Relaxed structures: Ti2Sn3S5Se5

Biaxial strain was applied to Ti2Sn3S5Se5 in the (0001) plane. Positive strain is tensile. The atoms and the rest of the lattice relaxed, so that the only stress is the imposed one.

Ti2Sn3S5Se5 (P3m1), -1.5% biaxial strain in the (0001) plane, relaxed in PBE+D3(BJ) (VASP):
{"group": "P3m1", "cell": {"a": 3.589, "c": 29.524}, "sites": [["S", "1b", "1/3", "2/3", 0.8535], ["S", "1c", "2/3", "1/3", 0.1375], ["S", "1c", "2/3", "1/3", 0.3447], ["S", "1c", "2/3", "1/3", 0.7631], ["S", "1c", "2/3", "1/3", 0.9461], ["Se", "1b", "1/3", "2/3", 0.0423], ["Se", "1b", "1/3", "2/3", 0.2453], ["Se", "1b", "1/3", "2/3", 0.4526], ["Se", "1b", "1/3", "2/3", 0.6676], ["Se", "1c", "2/3", "1/3", 0.5539], ["Sn", "1a", 0, 0, 0.1888], ["Sn", "1a", 0, 0, 0.396], ["Sn", "1a", 0, 0, 0.6109], ["Ti", "1a", 0, 0, 0.8084], ["Ti", "1a", 0, 0, 0.9892]]}

Ti2Sn3S5Se5 (P3m1), +1.5% biaxial strain in the (0001) plane, relaxed in PBE+D3(BJ) (VASP):
{"group": "P3m1", "cell": {"a": 3.699, "c": 28.872}, "sites": [["S", "1b", "1/3", "2/3", 0.8527], ["S", "1c", "2/3", "1/3", 0.1371], ["S", "1c", "2/3", "1/3", 0.3445], ["S", "1c", "2/3", "1/3", 0.7641], ["S", "1c", "2/3", "1/3", 0.9477], ["Se", "1b", "1/3", "2/3", 0.0424], ["Se", "1b", "1/3", "2/3", 0.2448], ["Se", "1b", "1/3", "2/3", 0.4523], ["Se", "1b", "1/3", "2/3", 0.6674], ["Se", "1c", "2/3", "1/3", 0.5539], ["Sn", "1a", 0, 0, 0.1883], ["Sn", "1a", 0, 0, 0.3957], ["Sn", "1a", 0, 0, 0.6108], ["Ti", "1a", 0, 0, 0.8086], ["Ti", "1a", 0, 0, 0.9897]]}

Ti2Sn3S5Se5 (P3m1), +3% biaxial strain in the (0001) plane, relaxed in PBE+D3(BJ) (VASP):
{"group": "P3m1", "cell": {"a": 3.753, "c": 28.477}, "sites": [["S", "1b", "1/3", "2/3", 0.8524], ["S", "1c", "2/3", "1/3", 0.1368], ["S", "1c", "2/3", "1/3", 0.3441], ["S", "1c", "2/3", "1/3", 0.7646], ["S", "1c", "2/3", "1/3", 0.9486], ["Se", "1b", "1/3", "2/3", 0.0427], ["Se", "1b", "1/3", "2/3", 0.2447], ["Se", "1b", "1/3", "2/3", 0.4521], ["Se", "1b", "1/3", "2/3", 0.6675], ["Se", "1c", "2/3", "1/3", 0.5536], ["Sn", "1a", 0, 0, 0.1881], ["Sn", "1a", 0, 0, 0.3953], ["Sn", "1a", 0, 0, 0.6107], ["Ti", "1a", 0, 0, 0.8087], ["Ti", "1a", 0, 0, 0.99]]}

Ti2Sn3S5Se5 (P3m1), +3% biaxial strain in the (0001) plane, other dimensions held, relaxed in PBE+D3(BJ) (VASP):
{"group": "P3m1", "cell": {"a": 3.753, "c": 29.208}, "sites": [["S", "1b", "1/3", "2/3", 0.8518], ["S", "1c", "2/3", "1/3", 0.1376], ["S", "1c", "2/3", "1/3", 0.3453], ["S", "1c", "2/3", "1/3", 0.7658], ["S", "1c", "2/3", "1/3", 0.9491], ["Se", "1b", "1/3", "2/3", 0.0414], ["Se", "1b", "1/3", "2/3", 0.2431], ["Se", "1b", "1/3", "2/3", 0.4509], ["Se", "1b", "1/3", "2/3", 0.6666], ["Se", "1c", "2/3", "1/3", 0.5553], ["Sn", "1a", 0, 0, 0.1877], ["Sn", "1a", 0, 0, 0.3954], ["Sn", "1a", 0, 0, 0.6111], ["Ti", "1a", 0, 0, 0.809], ["Ti", "1a", 0, 0, 0.9898]]}
